Relaxed structures: TbTiSi

Films of TbTiSi with (100) faces were cut to different thicknesses. Each has the bulk's composition, and bare surfaces. The in-plane lattice was held at the bulk's, and all atoms relaxed.

The (100) surface of TbTiSi (P4/nmm), 4.0 Å film, spin-polarized, relaxed in PBEsol:
6
Lattice="3.9736 0 0 0 7.4652 0 0 0 14.9868" pbc="T T F"
Tb 1.987 2.698 6.37
Ti 0 7.257 6.557
Si 1.987 5.658 6.845
Si 0 1.808 8.142
Ti 1.987 0.209 8.43
Tb 0 4.768 8.617

The (100) surface of TbTiSi (P4/nmm), 6.0 Å film, spin-polarized, relaxed in PBEsol:
9
Lattice="3.9736 0 0 0 7.4652 0 0 0 16.9737" pbc="T T F"
Tb 1.987 2.611 6.507
Si 1.987 5.75 6.596
Ti 0 7.364 6.577
Ti 1.987 0.089 8.487
Si 0 1.791 8.487
Tb 0 4.839 8.487
Si 1.987 5.75 10.377
Ti 0 7.364 10.397
Tb 1.987 2.611 10.466
